Crystal record: MgPt2Ga (I4/mmm)

The starting structure is a calculated one from the Alexandria database (agm002220561).

Method
Structure relaxed by r2SCAN in our DFT code. Relaxed separately: the hybrid HSE06 (our DFT code).

Computing times, on virtual CPUs of a shared AMD EPYC server
Method | k-points | One run
r2SCAN (our DFT code) | 13×13×13 | 44 s on 1 CPU
TPSS (VASP) | 13×13×13 | not given
SCAN+rVV10 (VASP) | 13×13×13 | not given
HSE06 (our DFT code) | 11×11×11 | 29 s on 8 CPUs
One run is the wall time to compute the 4-atom cell from scratch, at fixed geometry with those k-points, plus any analysis of its bands, orbitals and charges, which differs between methods.

The plasma energy is the unscreened one, from the bands' slopes on the Fermi surface, which was sampled on a fine grid of its own, and not on the k-mesh. It is not the plasmon's energy, which is shifted by transitions between bands. Among metals that have been measured, Drude fits to optical data mostly come within 10% of such values for simple and noble metals. They are up to about 40% lower for transition metals and their compounds, and lower still for strongly correlated ones. The mean over directions is a root mean square, and can be far from the value in any one direction: here the values in the basal plane and along c differ by a factor of up to 1.7. Spin-orbit coupling can matter with Pt: in tests on metals with 5d elements, it lowered the plasma energy by 5% typically and 17% at most. The resistivity is only the part that phonons cause in a perfect, ordered crystal, by the Boltzmann equation with harmonic phonons and no thermal expansion. In tests, half of 74 compounds measured 1.1 to 2 times r2SCAN's value, or 1.2 to 2.1 times PBEsol's, in part from their defects. A quarter measured more, carbides often several times as much, and a few about a third less than was computed. Spin-orbit coupling is left out, and can matter with Pt: in tests with Ta, W, Re, Ir and Pt, leaving it out put the resistivity 4 to 36% low. The mean over directions is the inverse of the mean conductivity, and is near a polycrystal's value. HSE06 tends to make a metal's bands too wide and its moments too large, so a GGA is often nearer to measurement.

Structure
Tetragonal, I4/mmm (No. 139), with a = 4.056 Å, c = 7.261 Å
Mg 2a (0, 0, 0)
Ga 2b (0, 0, 1/2)
Pt 4d (0, 1/2, 1/4)

Stability
At 0 K, r2SCAN finds no imaginary vibration in a supercell of 500 atoms.

Properties
Property | Method and value
Formation energy (eV/atom) | r2SCAN gives −0.800, HSE06 gives −0.913
Volume per atom (Å³) | r2SCAN gives 14.93, HSE06 gives 14.92
Resistivity from phonons at 300 K (mean over directions), in μΩ cm | r2SCAN gives 5.65
Drude plasma energy (mean over directions), in eV | r2SCAN gives 7.04

It has no band gap in r2SCAN. It has none in HSE06 either.